Relaxed structures: Na2GeSe3

In Na2GeSe3, one Se atom in 24 (site 2 of 3) was replaced by As or Br. All runs used one cell of 48 atoms, in which the atoms and the lattice relaxed.

Na2GeSe3 (P21/c), relaxed in HSE06:
{"group": "P2_1/c", "cell": {"a": 7.196, "b": 16.33, "c": 6.09, "beta": 113.49}, "sites": [["Ge", "4e", 0.461, 0.1719, 0.6535], ["Na", "4e", 0.0593, 0.1694, 0.0246], ["Na", "4e", 0.2886, 0.5245, 0.166], ["Se", "4e", 0.1198, 0.1457, 0.5539], ["Se", "4e", 0.3134, 0.5665, 0.6652], ["Se", "4e", 0.4606, 0.6923, 0.1906]]}

Na2GeSe3 (P21/c), relaxed in PBEsol:
{"group": "P2_1/c", "cell": {"a": 7.02, "b": 16.189, "c": 6.018, "beta": 113.45}, "sites": [["Ge", "4e", 0.4673, 0.1699, 0.6531], ["Na", "4e", 0.0644, 0.1684, 0.0271], ["Na", "4e", 0.2814, 0.5231, 0.167], ["Se", "4e", 0.1145, 0.1473, 0.5512], ["Se", "4e", 0.3053, 0.5614, 0.6671], ["Se", "4e", 0.4458, 0.6924, 0.1912]]}

Na2GeSe3 (P21/c), relaxed in r2SCAN:
{"group": "P2_1/c", "cell": {"a": 7.136, "b": 16.151, "c": 6.091, "beta": 113.78}, "sites": [["Ge", "4e", 0.4643, 0.1701, 0.6535], ["Na", "4e", 0.0647, 0.1675, 0.026], ["Na", "4e", 0.2829, 0.5253, 0.1655], ["Se", "4e", 0.1184, 0.1458, 0.5523], ["Se", "4e", 0.3094, 0.5629, 0.6647], ["Se", "4e", 0.4554, 0.6922, 0.1896]]}

Na2GeSe3 (P21/c), relaxed in PBE0:
{"group": "P2_1/c", "cell": {"a": 7.179, "b": 16.307, "c": 6.081, "beta": 113.34}, "sites": [["Ge", "4e", 0.4592, 0.1719, 0.6516], ["Na", "4e", 0.0574, 0.1695, 0.0247], ["Na", "4e", 0.2874, 0.5247, 0.1665], ["Se", "4e", 0.1179, 0.1457, 0.5541], ["Se", "4e", 0.3148, 0.5666, 0.6669], ["Se", "4e", 0.4633, 0.692, 0.1939]]}

As substituting for Se (site 2 of 3) in Na2GeSe3 (P21/c), 1 in 24, spin-polarized, relaxed in HSE06:
48
Lattice="-4.75 0.0194 -5.6689 9.6272 0.0498 -5.5082 -0.0361 -16.3011 0.086" pbc="T T T"
Na 1.944 -15.865 -9.27
Se 1.764 -9.226 -9.211
Na 3.314 -5.32 -8.653
Se 2.936 -2.333 -8.703
Na 3.979 -10.858 -8.126
Se 4.317 -13.886 -7.983
Ge -0.659 -13.449 -7.488
Ge 6.526 -13.444 -7.415
As 5.468 -7.033 -7.415
Se -0.672 -3.126 -7.354
Na 5.305 -0.372 -7.447
Se 6.657 -2.991 -7.173
Se -0.493 -11.229 -6.614
Se 6.677 -11.219 -6.554
Se 0.531 -15.162 -6.471
Ge 6.761 -5.297 -6.469
Se 7.714 -15.157 -6.401
Na 0.769 -8.535 -6.42
Ge -0.454 -5.317 -6.433
Na 7.917 -8.521 -6.25
Se 1.769 -5.752 -5.912
Se 8.985 -5.716 -5.883
Na 2.1 -2.726 -5.772
Na 9.333 -2.713 -5.666
Na -4.455 -13.539 -5.435
Na 2.736 -13.502 -5.352
Se -4.124 -10.519 -5.291
Se 3.1 -10.476 -5.148
Na -3.151 -7.696 -4.914
Ge -1.912 -10.918 -4.702
Se -2.873 -1.076 -4.714
Ge 5.314 -10.93 -4.6
Se 4.298 -1.087 -4.617
Se -1.833 -5.005 -4.484
Se 5.362 -5.033 -4.511
Na 4.114 -7.746 -4.45
Se 5.479 -13.155 -3.755
Se -1.704 -13.134 -3.829
Na -0.477 -15.859 -3.683
Se -0.793 -9.174 -3.658
Ge -1.673 -2.76 -3.656
Ge 5.479 -2.814 -3.612
Se 0.554 -2.312 -3.165
Na 0.946 -5.319 -2.942
Na 1.446 -10.905 -2.577
Se 1.883 -13.911 -2.385
Se 3.1 -7.048 -1.785
Na 2.883 -0.397 -1.839

As substituting for Se (site 2 of 3) in Na2GeSe3 (P21/c), 1 in 24, spin-polarized, relaxed in PBEsol:
48
Lattice="-4.5995 0.0274 -5.5948 9.3589 0.0758 -5.4678 -0.0563 -16.1662 0.1259" pbc="T T T"
Na 1.945 -15.744 -9.152
Se 1.83 -9.023 -9.049
Na 3.13 -5.297 -8.624
Se 2.866 -2.329 -8.627
Na 3.956 -10.705 -7.951
Se 4.201 -13.702 -7.861
Na 5.112 -0.3 -7.359
Ge -0.539 -13.354 -7.332
Ge 6.429 -13.343 -7.282
As 5.171 -7.077 -7.326
Se -0.801 -3.092 -7.313
Se 6.279 -2.971 -7.161
Ge 6.461 -5.292 -6.471
Se 0.625 -15.119 -6.354
Se -0.304 -11.129 -6.448
Se 6.653 -11.117 -6.408
Ge -0.51 -5.291 -6.4
Se 7.592 -15.109 -6.308
Na 0.791 -8.409 -6.314
Na 7.722 -8.394 -6.168
Se 1.743 -5.648 -5.875
Se 8.703 -5.626 -5.865
Na 1.979 -2.651 -5.753
Na 8.986 -2.648 -5.67
Na -4.248 -13.453 -5.281
Na 2.739 -13.402 -5.212
Se -4.009 -10.465 -5.175
Se 3.014 -10.414 -5.048
Na -3.129 -7.641 -4.764
Se -2.887 -0.955 -4.664
Ge -1.781 -10.781 -4.577
Se 4.079 -0.945 -4.575
Ge 5.249 -10.782 -4.48
Se -1.93 -4.936 -4.482
Se 5.026 -4.948 -4.54
Na 3.981 -7.69 -4.415
Se -1.482 -12.996 -3.695
Na -0.428 -15.756 -3.62
Se 5.495 -13.012 -3.636
Se -0.709 -8.98 -3.552
Ge -1.717 -2.693 -3.636
Ge 5.236 -2.731 -3.62
Se 0.527 -2.323 -3.121
Na 0.858 -5.301 -2.957
Na 1.465 -10.766 -2.47
Se 1.834 -13.744 -2.315
Se 2.913 -7.084 -1.773
Na 2.759 -0.344 -1.807

As substituting for Se (site 2 of 3) in Na2GeSe3 (P21/c), 1 in 24, spin-polarized, relaxed in r2SCAN:
48
Lattice="-4.6854 0.0259 -5.6328 9.5657 0.0572 -5.5313 -0.0378 -16.1303 0.1066" pbc="T T T"
Na 2.008 -15.67 -9.223
Se 1.808 -9.059 -9.163
Na 3.285 -5.289 -8.651
Se 2.959 -2.3 -8.688
Na 4.002 -10.705 -8.089
Se 4.303 -13.73 -7.965
Na 5.252 -0.37 -7.452
Ge -0.599 -13.325 -7.44
Ge 6.52 -13.321 -7.397
As 5.426 -7.034 -7.417
Se -0.662 -3.079 -7.338
Se 6.573 -2.962 -7.2
Se -0.433 -11.096 -6.566
Se 6.675 -11.09 -6.536
Ge 6.694 -5.277 -6.488
Se 0.58 -15.049 -6.428
Se 7.699 -15.045 -6.389
Na 0.82 -8.447 -6.381
Ge -0.439 -5.279 -6.423
Na 7.918 -8.443 -6.228
Se 1.796 -5.681 -5.901
Se 8.928 -5.652 -5.9
Na 2.076 -2.657 -5.77
Na 9.24 -2.652 -5.695
Na -4.359 -13.422 -5.369
Na 2.767 -13.383 -5.317
Se -4.078 -10.404 -5.241
Se 3.079 -10.365 -5.134
Na -3.138 -7.584 -4.854
Ge -1.858 -10.769 -4.655
Se -2.854 -0.999 -4.694
Ge 5.305 -10.78 -4.585
Se 4.257 -1.004 -4.626
Na 4.065 -7.642 -4.476
Se 5.288 -4.97 -4.536
Se -1.824 -4.946 -4.478
Se -1.639 -12.992 -3.783
Se 5.482 -13.01 -3.738
Na -0.421 -15.674 -3.641
Se -0.756 -9.012 -3.608
Ge -1.669 -2.698 -3.64
Ge 5.427 -2.746 -3.632
Se 0.565 -2.284 -3.139
Na 0.924 -5.288 -2.944
Na 1.476 -10.754 -2.543
Se 1.869 -13.761 -2.372
Na 2.83 -0.401 -1.851
Se 3.057 -7.031 -1.796

As substituting for Se (site 2 of 3) in Na2GeSe3 (P21/c), 1 in 24, spin-polarized, relaxed in PBE0:
48
Lattice="-4.7464 0.02 -5.6773 9.5952 0.0484 -5.4956 -0.0338 -16.2715 0.086" pbc="T T T"
Na 1.941 -15.831 -9.272
Se 1.741 -9.21 -9.225
Se 2.93 -2.327 -8.7
Na 3.307 -5.311 -8.646
Na 3.944 -10.84 -8.126
Se 4.284 -13.864 -7.98
Ge -0.673 -13.425 -7.506
Ge 6.494 -13.421 -7.422
As 5.453 -7.021 -7.404
Na 5.269 -0.376 -7.436
Se -0.668 -3.115 -7.332
Se 6.638 -2.98 -7.144
Se -0.513 -11.202 -6.643
Se 6.641 -11.193 -6.57
Se 0.518 -15.132 -6.485
Se 7.682 -15.129 -6.403
Na 0.771 -8.524 -6.424
Ge -0.454 -5.308 -6.419
Ge 6.738 -5.285 -6.446
Na 7.901 -8.51 -6.247
Se 1.771 -5.744 -5.907
Se 8.963 -5.707 -5.87
Na 2.101 -2.721 -5.768
Na 9.315 -2.71 -5.651
Na -4.461 -13.515 -5.444
Na 2.71 -13.478 -5.352
Se -4.132 -10.498 -5.298
Se 3.072 -10.456 -5.148
Na -3.159 -7.678 -4.911
Ge -1.918 -10.898 -4.72
Se -2.867 -1.075 -4.707
Ge 5.289 -10.91 -4.61
Se 4.286 -1.087 -4.598
Se -1.825 -5.002 -4.467
Se 5.35 -5.028 -4.482
Na 4.083 -7.729 -4.442
Se -1.715 -13.117 -3.856
Se 5.449 -13.137 -3.773
Na -0.466 -15.826 -3.688
Se -0.796 -9.16 -3.672
Ge -1.668 -2.756 -3.645
Ge 5.468 -2.809 -3.589
Se 0.56 -2.307 -3.163
Na 0.954 -5.309 -2.938
Na 1.429 -10.886 -2.576
Se 1.863 -13.89 -2.384
Se 3.097 -7.035 -1.768
Na 2.862 -0.4 -1.831

Br substituting for Se (site 2 of 3) in Na2GeSe3 (P21/c), 1 in 24, spin-polarized, relaxed in HSE06:
48
Lattice="-4.7582 -0.0317 -5.6089 9.6801 0.1084 -5.4786 -0.1649 -16.3527 0.0423" pbc="T T T"
Na 1.88 -15.958 -9.234
Se 1.643 -9.22 -9.24
Se 2.976 -2.489 -8.565
Na 3.102 -5.599 -8.509
Na 4.046 -10.577 -8.107
Se 4.244 -13.85 -8.003
Ge -0.731 -13.536 -7.485
Br 5.062 -7.564 -7.506
Ge 6.457 -13.459 -7.428
Na 5.325 -0.277 -7.423
Se -0.687 -3.16 -7.273
Se 6.952 -2.651 -6.944
Se -0.544 -11.321 -6.609
Se 0.47 -15.244 -6.468
Se 6.673 -11.259 -6.522
Ge 6.831 -5.004 -6.481
Se 7.644 -15.177 -6.414
Na 0.667 -8.603 -6.416
Na 7.76 -8.495 -6.396
Ge -0.572 -5.34 -6.318
Se 1.638 -5.824 -5.792
Se 8.937 -5.79 -5.812
Na 2.195 -2.816 -5.677
Na -4.614 -13.573 -5.453
Na 2.643 -13.488 -5.415
Se -4.181 -10.579 -5.328
Se 3.019 -10.507 -5.169
Ge -1.983 -11 -4.717
Na -3.244 -7.81 -4.696
Se -2.821 -1.03 -4.671
Ge 5.237 -10.936 -4.627
Se 5.295 -4.975 -4.605
Se 4.374 -1.067 -4.557
Na 3.968 -7.727 -4.525
Se -1.97 -4.928 -4.378
Se -1.807 -13.219 -3.857
Se 5.422 -13.165 -3.794
Na -0.507 -15.885 -3.673
Se -0.835 -9.268 -3.672
Ge 5.516 -2.822 -3.562
Ge -1.603 -2.676 -3.583
Se 0.651 -2.347 -3.153
Na 0.848 -5.372 -2.892
Na 1.411 -10.942 -2.612
Se 1.815 -13.941 -2.437
Na 2.955 -0.352 -1.836
Se 3.002 -7.017 -1.73
Na -0.071 -2.894 -0.042

Br substituting for Se (site 2 of 3) in Na2GeSe3 (P21/c), 1 in 24, spin-polarized, relaxed in PBEsol:
48
Lattice="-4.6107 -0.0416 -5.5164 9.4522 0.1511 -5.4502 -0.2216 -16.1863 0.0645" pbc="T T T"
Na 1.839 -15.838 -9.147
Se 1.71 -9.031 -9.078
Na 2.931 -5.544 -8.477
Se 2.924 -2.476 -8.475
Na 4.004 -10.501 -7.966
Se 4.108 -13.614 -7.921
Br 4.926 -7.446 -7.379
Na 5.1 -0.207 -7.377
Ge -0.643 -13.435 -7.34
Ge 6.345 -13.33 -7.329
Se -0.802 -3.125 -7.221
Se 6.66 -2.542 -6.868
Se -0.377 -11.22 -6.45
Ge 6.549 -4.949 -6.545
Se 0.539 -15.191 -6.363
Se 7.489 -15.117 -6.361
Se 6.66 -11.139 -6.395
Na 0.684 -8.472 -6.307
Na 7.609 -8.353 -6.307
Ge -0.648 -5.305 -6.244
Se 8.674 -5.673 -5.785
Se 1.586 -5.72 -5.726
Na 2.104 -2.767 -5.636
Na 9.339 -2.734 -5.515
Na -4.468 -13.474 -5.345
Na 2.601 -13.347 -5.305
Se -4.077 -10.5 -5.201
Se 2.944 -10.396 -5.097
Se 4.989 -4.874 -4.657
Ge -1.86 -10.855 -4.591
Na -3.202 -7.734 -4.601
Se -2.836 -0.913 -4.627
Ge 5.174 -10.771 -4.538
Se 4.172 -0.941 -4.522
Na 3.838 -7.632 -4.445
Se -2.095 -4.849 -4.329
Se -1.63 -13.083 -3.739
Se 5.407 -13.009 -3.71
Na -0.486 -15.775 -3.626
Se -0.74 -9.076 -3.576
Ge 5.301 -2.748 -3.577
Ge -1.65 -2.587 -3.525
Se 0.626 -2.362 -3.095
Na 0.723 -5.35 -2.879
Na 1.447 -10.767 -2.52
Se 1.735 -13.743 -2.403
Na 2.843 -0.302 -1.814
Se 2.812 -7.025 -1.715

Br substituting for Se (site 2 of 3) in Na2GeSe3 (P21/c), 1 in 24, spin-polarized, relaxed in r2SCAN:
48
Lattice="-4.6947 -0.0378 -5.5733 9.6257 0.122 -5.5072 -0.1876 -16.1941 0.0445" pbc="T T T"
Na 1.929 -15.783 -9.209
Se 1.675 -9.092 -9.212
Se 3.019 -2.456 -8.55
Na 3.081 -5.568 -8.515
Na 4.048 -10.477 -8.095
Se 4.206 -13.701 -8.011
Ge -0.698 -13.434 -7.456
Br 5.035 -7.517 -7.494
Ge 6.431 -13.347 -7.44
Na 5.262 -0.278 -7.436
Se -0.654 -3.11 -7.248
Se 6.9 -2.598 -6.955
Se -0.509 -11.209 -6.584
Se 6.657 -11.146 -6.525
Ge 6.767 -4.959 -6.511
Se 0.496 -15.149 -6.441
Se 7.607 -15.076 -6.431
Na 0.706 -8.533 -6.393
Na 7.739 -8.419 -6.396
Ge -0.564 -5.307 -6.314
Se 1.651 -5.772 -5.786
Se 8.881 -5.728 -5.832
Na 2.202 -2.776 -5.669
Na -4.555 -13.465 -5.418
Na 2.642 -13.376 -5.397
Se -4.154 -10.469 -5.294
Se 2.985 -10.399 -5.173
Ge -1.949 -10.868 -4.69
Na -3.231 -7.707 -4.666
Se -2.799 -0.964 -4.655
Ge 5.21 -10.805 -4.635
Se 5.23 -4.904 -4.628
Se 4.348 -0.985 -4.565
Na 3.925 -7.625 -4.549
Se -1.979 -4.876 -4.38
Se -1.776 -13.098 -3.84
Se 5.39 -13.043 -3.805
Na -0.473 -15.725 -3.649
Se -0.808 -9.129 -3.645
Ge 5.484 -2.751 -3.578
Ge -1.595 -2.619 -3.565
Se 0.666 -2.334 -3.131
Na 0.793 -5.361 -2.904
Na 1.425 -10.803 -2.597
Se 1.775 -13.803 -2.441
Se 2.956 -6.985 -1.759
Na 2.906 -0.356 -1.85
Na -0.066 -2.878 -0.04

Br substituting for Se (site 2 of 3) in Na2GeSe3 (P21/c), 1 in 24, spin-polarized, relaxed in PBE0:
48
Lattice="-4.7539 -0.0287 -5.611 9.6568 0.1066 -5.4685 -0.1594 -16.3388 0.0463" pbc="T T T"
Na 1.882 -15.942 -9.226
Se 1.634 -9.211 -9.238
Se 2.968 -2.486 -8.56
Na 3.093 -5.593 -8.504
Na 4.029 -10.569 -8.097
Se 4.229 -13.842 -7.992
Ge -0.732 -13.521 -7.485
Br 5.047 -7.554 -7.488
Ge 6.443 -13.448 -7.423
Na 5.303 -0.279 -7.412
Se -0.691 -3.153 -7.262
Se 6.934 -2.646 -6.928
Se -0.55 -11.304 -6.616
Se 0.469 -15.226 -6.465
Se 6.655 -11.247 -6.524
Ge 6.812 -4.999 -6.47
Se 7.63 -15.164 -6.407
Na 0.671 -8.594 -6.412
Na 7.746 -8.488 -6.385
Ge -0.573 -5.333 -6.311
Se 1.637 -5.815 -5.79
Se 8.919 -5.785 -5.804
Na 2.192 -2.81 -5.674
Na -4.608 -13.561 -5.451
Na 2.636 -13.479 -5.405
Se -4.18 -10.568 -5.323
Se 3.006 -10.501 -5.161
Ge -1.981 -10.989 -4.719
Na -3.242 -7.801 -4.691
Se -2.817 -1.027 -4.666
Ge 5.225 -10.929 -4.625
Se 5.279 -4.974 -4.593
Na 3.954 -7.723 -4.515
Se 4.364 -1.065 -4.546
Se -1.966 -4.924 -4.369
Se -1.804 -13.209 -3.866
Se 5.411 -13.158 -3.795
Na -0.495 -15.869 -3.668
Se -0.833 -9.26 -3.672
Ge 5.503 -2.821 -3.551
Ge -1.6 -2.671 -3.577
Se 0.653 -2.342 -3.15
Na 0.851 -5.365 -2.889
Na 1.404 -10.935 -2.606
Se 1.809 -13.931 -2.429
Na 2.942 -0.353 -1.829
Se 2.997 -7.012 -1.72
Na -0.067 -2.893 -0.039
